Relaxed structures: SrNbO3

A uniaxial stress strained SrNbO3 along [001]. Positive strain is tensile. Indices refer to the conventional cell of the ordered crystal (Pm-3m). The atoms and the rest of the lattice relaxed, so that the only stress is the imposed one.

SrNbO3 (Pm-3m), -2% uniaxial strain along [001], relaxed in PBEsol (VASP):
{"group": "P4/mmm", "cell": {"a": 4.035, "c": 3.938}, "sites": [["Nb", "1a", 0, 0, 0], ["O", "1b", 0, 0, 0.5], ["O", "2f", 0, 0.5, 0], ["Sr", "1d", 0.5, 0.5, 0.5]]}

SrNbO3 (Pm-3m), -3% uniaxial strain along [001], relaxed in PBEsol (VASP):
{"group": "P4/mmm", "cell": {"a": 4.044, "c": 3.897}, "sites": [["Nb", "1a", 0, 0, 0], ["O", "1b", 0, 0, 0.5], ["O", "2f", 0, 0.5, 0], ["Sr", "1d", 0.5, 0.5, 0.5]]}

SrNbO3 (Pm-3m), -3% uniaxial strain along [001], other dimensions held, relaxed in PBEsol (VASP):
{"group": "P4/mmm", "cell": {"a": 4.018, "c": 3.897}, "sites": [["Nb", "1a", 0, 0, 0], ["O", "1b", 0, 0, 0.5], ["O", "2f", 0, 0.5, 0], ["Sr", "1d", 0.5, 0.5, 0.5]]}
